Tetragonal Sb2S2Se from first principles

This crystal was derived from Ga2S2Se (I41md) by replacing Ga by Al, then replacing Al by Sb.

How was it computed?
VASP relaxed the cell in PBEsol, with PBE PAW potentials (S, Se, Sb), a 450 eV cutoff, Gaussian smearing of 0.1 eV. That geometry also served for the hybrid HSE06 (VASP) and MVS (VASP).

Computing times, on virtual CPUs of a shared Intel Xeon server
Method | k-points | One run
PBEsol (VASP) | 6×6×6 | not given
MVS (VASP) | 6×6×6 | not given
r2SCAN (GPAW) | 6×6×6 | 8.9 min on 8 CPUs
HSE06 (VASP) | 3×3×3 | not given
One run is the wall time to compute the 10-atom cell from scratch, at fixed geometry with those k-points, plus any analysis of its bands, orbitals and charges, which differs between methods. Semilocal runs correct the energies, forces and stresses of HSE06 (VASP) for a coarse k-mesh, and a single run's time leaves them out.

The cell's proportions changed by 47% as it relaxed. A machine-learned potential finds that this structure, once disturbed, distorts and gains at least 48 meV per atom. Spin-orbit coupling is left out of the properties listed below, though the crystal holds Sb. The formation energy's elemental references include the S8 molecule. MVS is the meta-GGA “made very simple”, a forerunner of SCAN. The HSE06 k-mesh is coarse, which can put its gap about 0.05 eV off.

Where are the atoms?
The crystal is tetragonal (I41md). Its primitive cell in POSCAR format:
Sb2S2Se
1.0
-3.325 3.325 7.406
3.325 -3.325 7.406
3.325 3.325 -7.406
S Sb Se
4 4 2
Direct
0.4615 0.2215 0.24
0.9715 0.2315 0.26
0.9815 0.2215 0.76
0.9715 0.7115 0.74
0.2581 0.0004 0.2577
0.7504 0.9927 0.2423
0.7427 0.0004 0.7423
0.7504 0.5081 0.7577
0.6059 0.6059 0
0.3559 0.8559 0.5

What does the calculation predict?
Property | Method and value
Band gap (eV) | PBEsol gives 1.52, HSE06 gives 2.30, MVS gives 2.11
Formation energy (eV/atom) | PBEsol gives −0.062
Volume per atom (Å³) | PBEsol gives 32.75

In PBEsol the gap is indirect; the valence edge is mainly S p; the conduction edge is mainly Sb p and S p. The machine-learned potential PET-OMat-S has no result, as it relaxes the crystal to another structure.

What has been measured?
A sample of this composition has been made, with a cell that fits Pnma (Moustafa et al., 2009).